Relaxed structures: ScGaSe2Te

In ScGaSe2Te, every Sc atom was replaced by Al, As or Bi. Each began in the structure of ScGaSe2Te, and the atoms and the lattice relaxed within its symmetry.

ScGaSe2Te (R3m), unstable to distortion according to a learned potential, relaxed in rev-vdW-DF2 (CP2K):
{"group": "R3m", "cell": {"a": 3.932, "c": 28.272}, "sites": [["Ga", "3a", 0, 0, 0.5971], ["Sc", "3a", 0, 0, 0.3909], ["Se", "3a", 0, 0, 0.7722], ["Se", "3a", 0, 0, 0.997], ["Te", "3a", 0, 0, 0.2136]]}

AlGaSe2Te (R3m), unstable to distortion according to a learned potential, relaxed in PBE+D3(BJ) (VASP):
{"group": "R3m", "cell": {"a": 3.741, "c": 28.193}, "sites": [["Al", "3a", 0, 0, 0.6093], ["Ga", "3a", 0, 0, 0.3974], ["Se", "3a", 0, 0, 0.0024], ["Se", "3a", 0, 0, 0.2324], ["Te", "3a", 0, 0, 0.7877]]}

AlGaSe2Te (R3m), unstable to distortion according to a learned potential, relaxed in rev-vdW-DF2 (CP2K):
{"group": "R3m", "cell": {"a": 3.793, "c": 28.816}, "sites": [["Al", "3a", 0, 0, 0.6096], ["Ga", "3a", 0, 0, 0.3968], ["Se", "3a", 0, 0, 0.0023], ["Se", "3a", 0, 0, 0.2338], ["Te", "3a", 0, 0, 0.7865]]}

AsGaSe2Te (R3m), unstable to distortion according to a learned potential, relaxed in rev-vdW-DF2 (CP2K):
{"group": "R3m", "cell": {"a": 3.906, "c": 28.182}, "sites": [["As", "3a", 0, 0, 0.3895], ["Ga", "3a", 0, 0, 0.6006], ["Se", "3a", 0, 0, 0.7735], ["Se", "3a", 0, 0, 0.9938], ["Te", "3a", 0, 0, 0.2134]]}

BiGaSe2Te (R3m), unstable to distortion according to a learned potential, relaxed in rev-vdW-DF2 (CP2K):
{"group": "R3m", "cell": {"a": 4.104, "c": 28.867}, "sites": [["Bi", "3a", 0, 0, 0.3901], ["Ga", "3a", 0, 0, 0.5967], ["Se", "3a", 0, 0, 0.7804], ["Se", "3a", 0, 0, 0.9886], ["Te", "3a", 0, 0, 0.2151]]}

AlGaSe2Te (R3m), held on the lattice of ScGaSe2Te, relaxed in PBE+D3(BJ) (VASP):
{"group": "R3m", "cell": {"a": 3.887, "c": 27.787}, "sites": [["Al", "3a", 0, 0, 0.391], ["Ga", "3a", 0, 0, 0.6008], ["Se", "3a", 0, 0, 0.7669], ["Se", "3a", 0, 0, 0.9985], ["Te", "3a", 0, 0, 0.2137]]}

AlGaSe2Te (R3m), held on the lattice of ScGaSe2Te, relaxed in rev-vdW-DF2 (CP2K):
{"group": "R3m", "cell": {"a": 3.932, "c": 28.295}, "sites": [["Al", "3a", 0, 0, 0.3908], ["Ga", "3a", 0, 0, 0.6007], ["Se", "3a", 0, 0, 0.7661], ["Se", "3a", 0, 0, 0.9988], ["Te", "3a", 0, 0, 0.2144]]}
